Computed properties of AgCu3Au4Sn4 (C2/m)

The starting structure is that of CuAuSn (I4/mmm), with 1/4 of the Cu replaced by Ag in one ordered arrangement.

Method
Our DFT code relaxed the cell in r2SCAN, with our DFT code's soft PAW datasets, plane waves to 500 eV, Gaussian smearing of 0.1 eV. A copy was also relaxed with PBEsol (our DFT code) and the machine-learned potential MACE-MPA-0.

Computing times, on virtual CPUs of a shared AMD EPYC server
Method | k-points | One run
r2SCAN (our DFT code) | 6×6×5 | 3.1 min on 1 CPU
r2SCAN (VASP) | 6×6×5 | not given
PBEsol (our DFT code) | 6×6×5 | 1.8 min on 1 CPU
r2SCAN+D3(BJ)-ATM (our DFT code) | 6×6×5 | 80 s on 1 CPU
HSE06 (our DFT code) | 6×6×5 | 80 s on 12 CPUs
HISS (our DFT code) | 6×6×5 | 91 s on 12 CPUs
MACE-MPA-0 | n/a | under 1 s on 1 CPU
One run is the wall time to compute the 12-atom cell from scratch, at fixed geometry with those k-points, plus any analysis of its bands, orbitals and charges, which differs between methods.

The density of states is a broadened average over interpolated bands, and can be 20% or more from the value at the Fermi level itself.

Structure
data_AgCu3Au4Sn4
_symmetry_space_group_name_H-M 'C2/m'
_symmetry_Int_Tables_number 12
_cell_length_a 5.827
_cell_length_b 13.039
_cell_length_c 5.91
_cell_angle_alpha 90
_cell_angle_beta 91.11
_cell_angle_gamma 90
loop_
_atom_site_label
_atom_site_fract_x
_atom_site_fract_y
_atom_site_fract_z
Cu1 0 0 0
Cu2 0 0 0.5
Cu3 0 0.5 0.5
Ag1 0 0.5 0
Sn1 0.2517 0.3432 0.2527
Au1 0.2397 0.1331 0.2597

Properties
Property | Method and value
Formation energy (eV/atom) | r2SCAN gives −0.050, PBEsol gives −0.113, MACE-MPA-0 gives −0.081
Volume per atom (Å³) | r2SCAN gives 18.71, PBEsol gives 18.28, MACE-MPA-0 gives 19.50
Bulk modulus (GPa) | PBEsol gives 107, MACE-MPA-0 gives 75
Density of states within 0.4 eV of E_F (states/eV per atom) | r2SCAN gives 0.29, PBEsol gives 0.31
Highest phonon at Γ (cm⁻¹) | PBEsol gives 192, MACE-MPA-0 gives 166

It has no band gap in r2SCAN. It has none in HSE06 or HISS either.

Stability
At 0 K, PBEsol finds no imaginary vibration at the zone centre.